Relaxed structures: Ti2Pt2GeSi

Films of Ti2Pt2GeSi with (11-20) faces were cut to different thicknesses. Each has the bulk's composition, and bare surfaces. Indices refer to the conventional cell of the ordered crystal (R3m). On the cubic axes of the simpler crystal in which Si and Ge aren't told apart, (11-20) is of the type {110}. The in-plane lattice was held at the bulk's, and all atoms relaxed.

The (11-20) surface of Ti2Pt2GeSi (R3m), 4.2 Å film, relaxed in PBEsol (GPAW):
12
Lattice="7.2084 -0.0003 0 -2.3983 6.7911 0 0 0 15.0777" pbc="T T F"
Ge 3.556 5.178 6.383
Pt 3.558 2.565 6.501
Si 1.279 1.606 6.624
Ti 5.97 3.394 6.585
Pt -1.177 5.935 6.614
Ti 1.247 6.788 6.625
Pt 0.023 2.54 8.464
Ti 2.446 3.393 8.453
Si 0.08 5.001 8.454
Ti 4.771 6.789 8.492
Pt 2.359 5.96 8.577
Ge 4.755 1.782 8.695

The (11-20) surface of Ti2Pt2GeSi (R3m), 6.2 Å film, relaxed in PBEsol (GPAW):
18
Lattice="7.2084 -0.0003 0 -2.3983 6.7911 0 0 0 17.1554" pbc="T T F"
Ge 3.587 5.12 6.385
Ti 5.962 3.432 6.515
Ti 1.246 6.756 6.477
Pt 3.584 2.543 6.593
Si 1.355 1.579 6.69
Pt -1.167 5.932 6.655
Ti 7.108 0.034 8.578
Ge 4.812 1.711 8.578
Pt -0.019 2.612 8.578
Ti 2.358 3.459 8.578
Si 0.001 5.095 8.578
Pt 2.303 5.971 8.578
Si 1.355 1.579 10.465
Pt -1.167 5.932 10.501
Pt 3.584 2.543 10.563
Ti 5.962 3.432 10.64
Ti 1.246 6.756 10.678
Ge 3.587 5.12 10.77
